Computed properties of KAgO (F-43m)

KAgO was modelled from KNaO (F-43m; itself made from Na2O by substitution) by replacing Na by Ag.

The geometry is from PBE (Quantum ESPRESSO, 50 Ry cutoff) under symmetry constraints. Single-point runs followed with the hybrid HSE06 (VASP). Values from the machine-learned potential MACE-MPA-0 and r2SCAN (VASP) follow a separate relaxation.

Computing times, on virtual CPUs of a shared server
Method | k-points | One run
PBE (Quantum ESPRESSO) | 9×9×9 | 4.3 min on 1 CPU
r2SCAN (VASP) | 9×9×9 | not given
HSE06 (VASP) | 5×5×5 | not given
MACE-MPA-0 | n/a | under 1 s on 1 CPU
One run is the wall time to compute the 3-atom cell from scratch, at fixed geometry with those k-points, plus any analysis of its bands, orbitals and charges, which differs between methods.

A machine-learned potential finds that this structure, once disturbed, distorts and gains at least 363 meV per atom.

The crystal is cubic (F-43m). Its primitive cell in fractional coordinates:
a, b, c = 4.334, 4.334, 4.334 Å; α, β, γ = 60°, 60°, 60°
O 0 0 0
Ag 0.25 0.25 0.25
K 0.75 0.75 0.75

Property | Method and value
Band gap (eV) | PBE gives 0.00, HSE06 gives 0.91
Formation energy (eV/atom) | PBE gives −0.347, MACE-MPA-0 gives −0.445
Volume per atom (Å³) | PBE gives 19.19, MACE-MPA-0 gives 19.41, r2SCAN gives 18.17
Highest TO phonon at Γ (cm⁻¹) | PBE gives 226, MACE-MPA-0 gives 221

It has no band gap in PBE.

At 0 K, PBE finds no imaginary vibration at the zone centre, though MACE-MPA-0 finds it unstable against strain.